Computed properties of Sn2Ge5Si5 (Pm)

The starting structure is that of Ge (Fd-3m), with 5/12 of the Ge replaced by Si and 1/6 of the Ge replaced by Sn in one ordered arrangement.

Method
Structure relaxed by PBEsol in the program VASP. Also run on that structure: r2SCAN+rVV10 (VASP). Relaxed separately: the machine-learned potential MACE-MPA-0.

Computing times, on virtual CPUs of a shared server
Method | k-points | One run
PBEsol (VASP) | 4×6×3 | 3.8 min on 2 CPUs
r2SCAN+rVV10 (VASP) | 4×6×3 | 4.9 min on 2 CPUs
MACE-MPA-0 | n/a | under 1 s on 1 CPU
One run is the wall time to compute the 12-atom cell from scratch, at fixed geometry with those k-points, plus any analysis of its bands, orbitals and charges, which differs between methods.

Structure
Monoclinic, Pm (No. 6), with a = 6.991 Å, b = 4.051 Å, c = 9.910 Å, β = 90.1°
Si 1a (0.334, 0, 0.681), 1a (0.996, 0, 0.244), 1b (0.832, 1/2, 0.679), 1a (0.666, 0, 0.318), 1b (0.504, 1/2, 0.246)
Ge 1a (0.000, 0, 0.002), 1b (0.833, 1/2, 0.920), 1b (0.501, 1/2, 0.004), 1a (0.335, 0, 0.922), 1b (0.166, 1/2, 0.319)
Sn 1b (0.167, 1/2, 0.585), 1a (0.667, 0, 0.580)

Properties
Method | Band gap (eV) | Formation energy (eV/atom) | Volume per atom (Å³) | Bulk modulus (GPa)
PBEsol | 0.00 | 0.083 | 23.39 | n/a
MACE-MPA-0 | n/a | 0.075 | 23.91 | 72
r2SCAN+rVV10 | 0.20 | n/a | n/a | n/a

It has no band gap in PBEsol.

Stability
At 0 K, MACE-MPA-0 finds no imaginary vibration in a supercell of 24 atoms. In PBEsol it is unstable against its elements.